Relaxed structures: WNiAl

In WNiAl, every Al atom was replaced by Cu, Ga or Ru. Each began in the structure of WNiAl, and the atoms and the lattice relaxed within its symmetry.

WNiAl (Cmmm), relaxed in PBEsol (VASP):
{"group": "Cmmm", "cell": {"a": 4.034, "b": 9.833, "c": 4.054}, "sites": [["Al", "4j", 0, 0.3523, 0.5], ["Ni", "2b", 0, 0.5, 0], ["Ni", "2d", 0, 0, 0.5], ["W", "4i", 0, 0.1663, 0]]}

WNiAl (Cmmm), relaxed in SG4 (VASP):
{"group": "Cmmm", "cell": {"a": 4.036, "b": 9.844, "c": 4.053}, "sites": [["Al", "4j", 0, 0.3521, 0.5], ["Ni", "2b", 0, 0.5, 0], ["Ni", "2d", 0, 0, 0.5], ["W", "4i", 0, 0.1662, 0]]}

WNiCu (Cmmm), relaxed in PBEsol (VASP):
{"group": "Cmmm", "cell": {"a": 3.556, "b": 11.07, "c": 3.816}, "sites": [["Cu", "4j", 0, 0.3413, 0.5], ["Ni", "2b", 0, 0.5, 0], ["Ni", "2d", 0, 0, 0.5], ["W", "4i", 0, 0.1656, 0]]}

WNiCu (Cmmm), relaxed in SG4 (VASP):
{"group": "Cmmm", "cell": {"a": 3.562, "b": 11.082, "c": 3.814}, "sites": [["Cu", "4j", 0, 0.3412, 0.5], ["Ni", "2b", 0, 0.5, 0], ["Ni", "2d", 0, 0, 0.5], ["W", "4i", 0, 0.1656, 0]]}

WNiGa (Cmmm), relaxed in PBEsol (VASP):
{"group": "Cmmm", "cell": {"a": 3.955, "b": 10.359, "c": 3.921}, "sites": [["Ga", "4j", 0, 0.3554, 0.5], ["Ni", "2b", 0, 0.5, 0], ["Ni", "2d", 0, 0, 0.5], ["W", "4i", 0, 0.1669, 0]]}

WNiGa (Cmmm), relaxed in SG4 (VASP):
{"group": "Cmmm", "cell": {"a": 3.959, "b": 10.357, "c": 3.924}, "sites": [["Ga", "4j", 0, 0.355, 0.5], ["Ni", "2b", 0, 0.5, 0], ["Ni", "2d", 0, 0, 0.5], ["W", "4i", 0, 0.1668, 0]]}

WNiRu (Cmmm), relaxed in PBEsol (VASP):
{"group": "Cmmm", "cell": {"a": 3.748, "b": 11.312, "c": 3.723}, "sites": [["Ni", "2b", 0, 0.5, 0], ["Ni", "2d", 0, 0, 0.5], ["Ru", "4j", 0, 0.3405, 0.5], ["W", "4i", 0, 0.161, 0]]}

WNiRu (Cmmm), relaxed in SG4 (VASP):
{"group": "Cmmm", "cell": {"a": 3.751, "b": 11.32, "c": 3.724}, "sites": [["Ni", "2b", 0, 0.5, 0], ["Ni", "2d", 0, 0, 0.5], ["Ru", "4j", 0, 0.3405, 0.5], ["W", "4i", 0, 0.1609, 0]]}

WNiGa (Cmmm), held on the lattice of WNiAl, relaxed in r2SCAN (VASP):
{"group": "Cmmm", "cell": {"a": 4.054, "b": 9.856, "c": 4.057}, "sites": [["Ga", "4j", 0, 0.3546, 0.5], ["Ni", "2b", 0, 0.5, 0], ["Ni", "2d", 0, 0, 0.5], ["W", "4i", 0, 0.1667, 0]]}

WNiGa (Cmmm), held on the lattice of WNiAl, relaxed in PBEsol (VASP):
{"group": "Cmmm", "cell": {"a": 4.034, "b": 9.832, "c": 4.054}, "sites": [["Ga", "4j", 0, 0.3538, 0.5], ["Ni", "2b", 0, 0.5, 0], ["Ni", "2d", 0, 0, 0.5], ["W", "4i", 0, 0.1661, 0]]}

WNiGa (Cmmm), held on the lattice of WNiAl, relaxed in SG4 (VASP):
{"group": "Cmmm", "cell": {"a": 4.036, "b": 9.845, "c": 4.053}, "sites": [["Ga", "4j", 0, 0.3535, 0.5], ["Ni", "2b", 0, 0.5, 0], ["Ni", "2d", 0, 0, 0.5], ["W", "4i", 0, 0.166, 0]]}
